CoRuNi2 (Pmm2)

CoRuNi2 was derived from CoNi (P4/nmm) by making a 3 + 3 superlattice of Co and Ru (100) planes ({110} on the underlying cubic axes).

We optimised the atoms and lattice with plane-wave r2SCAN in VASP, keeping the symmetry. For comparison we relaxed it with PBEsol (VASP) and the machine-learned potential MACE-MPA-0.

Computing times, on virtual CPUs of a shared Intel Xeon server
Method | k-points | One run
r2SCAN (VASP) | 13×5×5 | 7.4 min on 16 CPUs
PBEsol (VASP) | 13×5×5 | 3.7 min on 8 CPUs
MACE-MPA-0 | n/a | under 1 s on 1 CPU
One run is the wall time to compute the 12-atom cell from scratch, at fixed geometry with those k-points, plus any analysis of its bands, orbitals and charges, which differs between methods.

r2SCAN tends to overstate a metal's moments. The spins were started parallel, and another order may lie lower.

The crystal is orthorhombic (Pmm2). Its primitive cell in extended XYZ format, in Å:
12
Lattice="2.5708 0 0 0 7.0146 0 0 0 7.6844" pbc="T T T"
Ru 0 6.098 1.261
Ru 0 6.098 3.862
Ru 1.285 0.976 2.561
Co 0 6.159 6.404
Co 1.285 0.905 7.629
Co 1.285 0.905 5.178
Ni 0 2.67 1.192
Ni 0 2.67 3.931
Ni 0 2.612 6.404
Ni 1.285 4.359 7.616
Ni 1.285 4.278 2.561
Ni 1.285 4.359 5.191

Formation energy (eV/atom): r2SCAN gives 0.118, PBEsol gives 0.098, MACE-MPA-0 gives 0.090
Spin moment per atom (μB): r2SCAN gives 0.98, PBEsol gives 0.51
Volume per atom (Å³): r2SCAN gives 11.55, PBEsol gives 11.19, MACE-MPA-0 gives 11.83
Bulk modulus (GPa): MACE-MPA-0 gives 229

It has no band gap in r2SCAN, and the states at the Fermi level are mainly Ni d, Ru d and Co d.

At 0 K, MACE-MPA-0 finds no imaginary vibration in a supercell of 48 atoms. In r2SCAN it is unstable against its elements.